Relaxed structures: SrSb2

Films of SrSb2 with (010) faces were cut to different thicknesses. Each has the bulk's composition, and bare surfaces. The in-plane lattice was held at the bulk's, and all atoms relaxed.

The (010) surface of SrSb2 (P21/m), 6.5 Å film, relaxed in PBEsol:
9
Lattice="8.9683 0.0038 0 -1.0937 4.7101 0 0 0 17.3314" pbc="T T F"
Sb 7.665 2.141 6.329
Sr 1.537 0.356 6.434
Sb 3.314 3.44 7.207
Sb 4.752 1.343 8.666
Sb 0.257 2.481 8.666
Sr 6.345 4.263 8.666
Sb 3.314 3.44 10.124
Sr 1.537 0.356 10.897
Sb 7.665 2.141 11.003

The (010) surface of SrSb2 (P21/m), 6.5 Å film, relaxed in r2SCAN:
9
Lattice="9.3311 0.226 0 -1.0213 4.8451 0 0 0 17.3314" pbc="T T F"
Sb 8.144 2.412 6.322
Sr 1.549 0.25 6.402
Sb 3.523 3.853 7.213
Sb 4.89 1.564 8.666
Sb 0.375 2.431 8.666
Sr 6.653 4.525 8.666
Sb 3.523 3.853 10.118
Sr 1.549 0.25 10.93
Sb 8.144 2.412 11.009

The (010) surface of SrSb2 (P21/m), 8.7 Å film, relaxed in PBEsol:
12
Lattice="8.9683 0.0038 0 -1.0937 4.7101 0 0 0 19.4971" pbc="T T F"
Sr 1.505 0.401 6.272
Sb 7.766 2.226 6.43
Sb 3.089 3.237 6.996
Sr 6.128 4.279 8.496
Sb 0.565 2.675 8.595
Sb 4.264 1.307 8.689
Sb 3.611 3.407 10.808
Sb 7.31 2.039 10.902
Sr 1.746 0.435 11.001
Sb 4.786 1.476 12.501
Sb 0.108 2.488 13.067
Sr 6.37 4.313 13.225

The (010) surface of SrSb2 (P21/m), 8.7 Å film, relaxed in r2SCAN:
12
Lattice="9.3311 0.226 0 -1.0213 4.8451 0 0 0 19.4971" pbc="T T F"
Sr 1.457 0.402 6.212
Sb 8.119 2.557 6.429
Sb 3.086 3.24 6.903
Sb 0.631 2.775 8.544
Sr 6.383 4.629 8.473
Sb 4.485 1.636 8.69
Sb 3.825 3.435 10.808
Sr 1.927 0.442 11.024
Sb 7.679 2.296 10.953
Sb 5.224 1.831 12.594
Sb 0.191 2.515 13.068
Sr 6.853 4.669 13.285

The (010) surface of SrSb2 (P21/m), 10.8 Å film, relaxed in PBEsol:
15
Lattice="8.9683 0.0038 0 -1.0937 4.7101 0 0 0 21.6628" pbc="T T F"
Sr 1.646 0.372 6.293
Sb 7.808 2.23 6.388
Sb 3.297 3.225 6.762
Sr 6.108 4.326 8.488
Sb 0.502 2.573 8.632
Sb 4.295 1.417 8.687
Sr 1.737 0.378 10.831
Sb 7.382 2.162 10.831
Sb 3.578 3.275 10.831
Sb 4.295 1.417 12.976
Sb 0.502 2.573 13.031
Sr 6.108 4.326 13.175
Sb 3.297 3.225 14.901
Sb 7.808 2.23 15.275
Sr 1.646 0.372 15.37

The (010) surface of SrSb2 (P21/m), 10.8 Å film, relaxed in r2SCAN:
15
Lattice="9.3311 0.226 0 -1.0213 4.8451 0 0 0 21.6628" pbc="T T F"
Sr 1.777 0.402 6.367
Sb 8.271 2.552 6.366
Sb 3.53 3.321 6.622
Sr 6.37 4.659 8.354
Sb 4.508 1.691 8.637
Sb 0.446 2.618 8.705
Sr 1.912 0.405 10.831
Sb 7.754 2.48 10.831
Sb 3.811 3.388 10.831
Sb 4.508 1.691 13.026
Sb 0.446 2.618 12.958
Sr 6.37 4.659 13.309
Sb 3.53 3.321 15.041
Sr 1.777 0.402 15.296
Sb 8.271 2.552 15.297

The (010) surface of SrSb2 (P21/m), 13.0 Å film, relaxed in PBEsol:
18
Lattice="8.9683 0.0038 0 -1.0937 4.7101 0 0 0 23.8286" pbc="T T F"
Sr 1.682 0.42 6.318
Sb 7.868 2.252 6.412
Sb 3.334 3.295 6.939
Sr 6.177 4.307 8.487
Sb 0.639 2.637 8.593
Sb 4.298 1.336 8.742
Sb 7.495 2.159 10.832
Sr 1.733 0.407 10.861
Sb 3.535 3.293 10.903
Sb 4.34 1.421 12.926
Sb 0.38 2.555 12.997
Sr 6.142 4.307 12.968
Sb 3.577 3.378 15.087
Sb 7.235 2.077 15.236
Sr 1.698 0.407 15.341
Sb 4.54 1.418 16.89
Sb 0.007 2.462 17.416
Sr 6.192 4.294 17.511

The (010) surface of SrSb2 (P21/m), 13.0 Å film, relaxed in r2SCAN:
18
Lattice="9.3311 0.226 0 -1.0213 4.8451 0 0 0 23.8286" pbc="T T F"
Sr 1.702 0.434 6.279
Sb 8.263 2.57 6.397
Sb 3.395 3.335 6.832
Sr 6.386 4.626 8.371
Sb 0.722 2.733 8.542
Sb 4.477 1.617 8.735
Sb 7.943 2.464 10.811
Sr 1.851 0.447 10.855
Sb 3.726 3.406 10.888
Sb 4.584 1.665 12.94
Sb 0.367 2.607 13.017
Sr 6.459 4.624 12.973
Sb 3.833 3.454 15.093
Sb 7.588 2.338 15.286
Sr 1.924 0.446 15.458
Sb 4.915 1.736 16.996
Sb 0.047 2.501 17.432
Sr 6.608 4.637 17.549
